Relaxed structures: CrGeTe2

The outermost plane of Te on both faces of a (10-10) film of CrGeTe2 was replaced by S or Se. The film has 12 atoms in its cell. They relaxed, at the in-plane lattice that an earlier step gave it.

A (10-10) film of CrGeTe2, about 11 Å thick (on the ordered crystal's own axes), spin-polarized, relaxed in PBE (VASP):
12
Lattice="4.1622 0.0002 0 0.0004 6.7953 0 0 0 22.61" pbc="T T F"
Te 3.122 1.121 6.408
Ge 1.041 2.765 7.555
Cr 1.041 6.647 7.893
Te 3.122 5.176 8.91
Te 1.041 1.594 10.146
Cr 3.122 0 11.305
Ge 3.122 3.398 11.305
Te 1.041 5.202 12.464
Te 3.122 1.619 13.7
Cr 1.04 0.149 14.717
Ge 1.041 4.03 15.055
Te 3.122 5.675 16.202

A (10-10) film of CrGeTe2, about 11 Å thick (on the ordered crystal's own axes), with S for the outermost Te, spin-polarized, relaxed in PBE (VASP):
12
Lattice="4.1622 0.0002 0 0.0004 6.7953 0 0 0 22.7955" pbc="T T F"
S 3.017 0.954 6.971
Ge 1.656 2.703 7.643
Cr 0.958 6.667 7.95
Te 3.047 5.065 8.905
Te 1.072 1.559 10.261
Cr 3.122 0 11.398
Ge 3.122 3.398 11.398
Te 1.01 5.236 12.535
Te 3.197 1.731 13.891
Cr 1.124 0.129 14.846
Ge 0.426 4.093 15.152
S 3.227 5.842 15.824
